Na2FeC2O6 (R-3)

The starting structure is that of Na2MgC2O6 (R-3), with Mg replaced by Fe.

Method
VASP relaxed the atoms and the lattice in PBE+U, with PBE PAW potentials (C, O, Na_pv, Fe_pv), a 520 eV cutoff, Gaussian smearing of 0.05 eV, U = 5.3 eV on Fe d and 5×4×3 k-points along the computed cell's own vectors. r2SCAN was run once at that geometry, with no U, from the same starting spins. The spins are collinear and spin–orbit coupling is left out, so no moment has an orbital part. An atom's moment is the part within a sphere round it, so the atoms' moments needn't add up to the cell's. In a test, such moments on V to Ni lay typically 0.2 to 0.4 μB from measured ordered moments. In a test, a search of spin orders like the one below ended with antiparallel spins for three in four known antiferromagnets, and with parallel ones for seven in eight ferromagnets.

Computing times, on virtual CPUs of a shared server
Method | k-points | Work | Runs | Total CPU time
PBE+U (VASP) | 5×4×3 | 1 cell of 22 atoms, relaxed | 10 | 3.5 h
r2SCAN (VASP) | 5×4×3 | 1 cell of 22 atoms, fixed geometry | 1 | 68 min
A total includes any relaxation, mostly from another method's geometry, and further runs for band edges, spin states, other properties or references, whose cells and meshes can differ.

The PBE+U formation energy is against the pure elements, each relaxed by the same method but with no U on Fe. It includes the fitted corrections of Wang et al. (2021) that the Materials Project uses: −0.687 eV for each O and −2.256 eV for each Fe. In a test on known compounds, such values lay typically 0.05 eV per atom from measured enthalpies, and over 0.18 in one case of ten. It doesn't show whether the crystal is stable against other compounds.

Structure
The crystal is trigonal (R-3). Its 22-atom cell in extended XYZ format, in Å:
22
Lattice="-2.5231 -4.3702 0 2.5231 -1.4567 -5.5632 5.0462 -2.9134 5.5632" pbc="T T T"
C 5.046 -5.827 1.279
C 0 -2.913 -1.279
C 2.523 -1.457 1.279
C 5.046 -2.913 -1.279
O 1.269 -3.197 -1.304
O -0.88 -3.871 -1.304
O 4.657 -4.586 4.259
O 3.777 -5.543 1.304
O 0.389 -4.155 -4.259
O 5.927 -4.869 1.304
O 3.793 -7.567 -1.304
O 4.166 -3.871 -1.304
O 2.134 -6.042 -1.304
O 1.254 -1.173 1.304
O 2.912 -2.698 1.304
O 0.88 -4.869 1.304
Na 5.046 -2.913 2.277
Na 2.523 -1.457 -2.277
Na 2.523 -4.37 -3.286
Na 2.523 -4.37 3.286
Fe 0 0 0
Fe 2.523 -4.37 0

Spin moments in μB, in the same order of atoms:
PBE+U: 0.00 0.00 0.00 0.00 −0.01 0.02 0.01 −0.01 0.01 0.02 0.01 −0.02 −0.01 0.01 −0.01 −0.02 0.00 0.00 0.00 0.00 3.76 −3.76
r2SCAN: 0.00 0.00 0.00 0.00 −0.02 0.03 0.03 −0.02 0.03 0.03 0.02 −0.03 −0.03 0.02 −0.03 −0.03 0.00 0.00 0.00 0.00 3.66 −3.66

Results
Property | Method and value
Net spin moment of the 22-atom cell | PBE+U gives 0.00 μB, r2SCAN gives 0.00 μB
Formation energy | PBE+U gives −1.955 eV/atom
Volume | PBE+U gives 11.15 Å³ per atom

In PBE+U the state given has antiparallel spins that cancel, and a gap at the computed k-points. Its spins started with sizes of 5 μB on Fe. The cell was doubled to hold this order. The crystal was first relaxed from a start with parallel spins, and two other patterns of signs were then tried at that geometry. The lower lay 4 meV per atom of Fe below the first state, so it was relaxed in its turn and is the one given. The first had parallel spins, with a net moment of 8.00 μB for this cell. So small a difference leaves the true order open. The relaxation kept the symmetry of the atoms and their starting spins. Any distortions of under 0.02 Å were then averaged out.